Monoclinic ZrTa2SnS8 from first principles

ZrTa2SnS8 was modelled from ZrMo2SnS8 (P2; itself made from SnS2 by substitution) by replacing Mo by Ta.

How was it computed?
The geometry is from rev-vdW-DF2 (VASP, 450 eV cutoff) under symmetry constraints.

Computing times, on virtual CPUs of a shared server
Method | k-points | One run
rev-vdW-DF2 (VASP) | 6×5×6 | 1.9 min on 6 CPUs
HSEsol (VASP) | 3×3×3 | 5.7 min on 16 CPUs
One run is the wall time to compute the 12-atom cell from scratch, at fixed geometry with those k-points, plus any analysis of its bands, orbitals and charges, which differs between methods.

The formation energy's elemental references include the S8 molecule.

Where are the atoms?
data_ZrTa2SnS8
_symmetry_space_group_name_H-M 'P2'
_symmetry_Int_Tables_number 3
_cell_length_a 5.705
_cell_length_b 7.345
_cell_length_c 6.25
_cell_angle_alpha 90
_cell_angle_beta 90.72
_cell_angle_gamma 90
loop_
_atom_site_label
_atom_site_fract_x
_atom_site_fract_y
_atom_site_fract_z
S1 0.2479 0.017 0.1807
S2 0.2569 0.7642 0.6417
S3 0.2543 0.4761 0.1676
S4 0.252 0.245 0.6764
Zr1 0 0.4969 0.5
Ta1 0 0.9974 0.5
Ta2 0 0.2507 0
Sn1 0 0.7502 0

Zr has 6 S at 2.55 to 2.60 Å; Ta has 6 S at 2.41 to 2.56 Å; Sn has 6 S at 2.66 to 2.69 Å.

What does the calculation predict?
Property | rev-vdW-DF2
Formation energy (eV/atom) | −1.109
Volume per atom (Å³) | 21.82

It has no band gap in rev-vdW-DF2.